TiSiC2 (P3m1)

The starting structure is that of SiC (P6_3mc), with 1/2 of the Si replaced by Ti in one ordered arrangement.

How was it computed?
VASP relaxed the cell in PBE, with PBE PAW potentials (C, Si, Ti_sv), a 520 eV cutoff, Gaussian smearing of 0.02 eV. That geometry also served for the hybrid HSE06 (Quantum ESPRESSO). A copy was also relaxed with the machine-learned potential PET-OMAD-S.

Computing times, on virtual CPUs of a shared server
Method | k-points | One run
PBE (VASP) | 9×9×2 | not given
r2SCAN (Quantum ESPRESSO) | 9×9×2 | 7.1 min on 1 CPU
HSE06 (Quantum ESPRESSO) | 5×5×1 | 3.4 min on 4 CPUs
PET-OMAD-S | n/a | under 1 s on 1 CPU
One run is the wall time to compute the 8-atom cell from scratch, at fixed geometry with those k-points, plus any analysis of its bands, orbitals and charges, which differs between methods.

The HSE06 k-mesh misses a band edge, which was reached by a step of 0.08 eV along the PBE bands. The formation energy's elemental references include diamond-cubic C.

Where are the atoms?
The crystal is trigonal (P3m1). Its primitive cell in JSON:
{"lattice_angstrom": [[3.212, 0.0, 0.0], [-1.606, 2.7817, 0.0], [0.0, 0.0, 10.5976]], "species": ["C", "C", "C", "C", "Si", "Si", "Ti", "Ti"], "fractional": [[0.0, 0.0, 0.7663], [0.6667, 0.3333, 0.2338], [0.3333, 0.6667, 0.5006], [0.3333, 0.6667, 0.9993], [0.0, 0.0, 0.9431], [0.3333, 0.6667, 0.1817], [0.6667, 0.3333, 0.4317], [0.3333, 0.6667, 0.6955]]}

What is known of its stability?
At 0 K, PBE finds no imaginary vibration at the zone centre.

What does the calculation predict?
Method | Band gap (eV) | Formation energy (eV/atom) | Volume per atom (Å³) | Bulk modulus (GPa)
PBE | 0.96 | −0.163 | 11.84 | 180
HSE06 | 1.63 | n/a | n/a | n/a
PET-OMAD-S | n/a | −0.126 | 11.61 | 181

In PBE the gap is nearly direct; the conduction edge is mainly Ti d.